Crystal record: CrMn3S6 (R-3)

The starting structure is a calculated one from the Alexandria database (agm002311347).

Structure relaxed by PBEsol in the program GPAW. Also run on that structure: the hybrid HSE06 (VASP) and N12 (VASP). Relaxed separately: the machine-learned potential MACE-MPA-0.

Computing times, on virtual CPUs of a shared Intel Xeon server
Method | k-points | One run
PBEsol (GPAW) | 7×7×7 | 5.8 min on 8 CPUs
N12 (VASP) | 7×7×7 | not given
HSE06 (VASP) | 4×4×4 | not given
MACE-MPA-0 | n/a | under 1 s on 1 CPU
PBEsol+DMFT (w2dynamics) | 8×8×8 | not given
One run is the wall time to compute the 10-atom cell from scratch, at fixed geometry with those k-points, plus any analysis of its bands, orbitals and charges, which differs between methods. DMFT's k-points and times are for primitive cells, which can have fewer atoms, and one run covers its bands and all the iterations of its loop.

The formation energy's elemental references include antiferromagnetic fcc Mn and the S8 molecule. N12 is a nonseparable gradient functional of the Minnesota family, fitted to molecules and solids. The density of states is a broadened average over interpolated bands, and can be 20% or more from the value at the Fermi level itself. Bulk CrMn3S6 was computed with one antiparallel order, which can lower its symmetry. At its relaxed geometry under PBEsol, the parallel order ends about 70 meV per magnetic atom higher, and no other order was tried.

Trigonal, R-3 (No. 148, hexagonal axes), with a = 5.689 Å, c = 15.989 Å
S 18f (0.0019, 0.3399, 0.2509)
Cr 3b (0, 0, 1/2)
Mn 3a (0, 0, 0), 6c (0, 0, 0.3281)

Property | Method and value
Formation energy (eV/atom) | MACE-MPA-0 gives −0.617
Spin moment per atom (μB) | PBEsol gives 0.53, HSE06 gives 0.90, N12 gives 0.50
Volume per atom (Å³) | PBEsol gives 14.94, MACE-MPA-0 gives 17.05
Bulk modulus (GPa) | MACE-MPA-0 gives 27
Density of states at E_F (states/eV per atom) | PBEsol gives 0.51, N12 gives 0.58

It has no band gap in PBEsol, and the states at the Fermi level are mainly Mn d and Cr d. Dynamical mean-field theory (PBEsol+DMFT in w2dynamics; U = 4.5 eV and J = 0.7 eV on Cr d; U = 6 eV and J = 0.76 eV on Mn d; a static U of 3 eV on S p) describes the paramagnet at 600 K. Such results depend on U and J, and some true Mott insulators stay metals. The paramagnet is a bad metal, in which d electrons of Cr and Mn scatter too strongly to form quasiparticles, so it has no mass enhancement. It has unscreened d moments of up to 2.6 μB.

At 0 K, MACE-MPA-0 finds no imaginary vibration in a supercell of 80 atoms.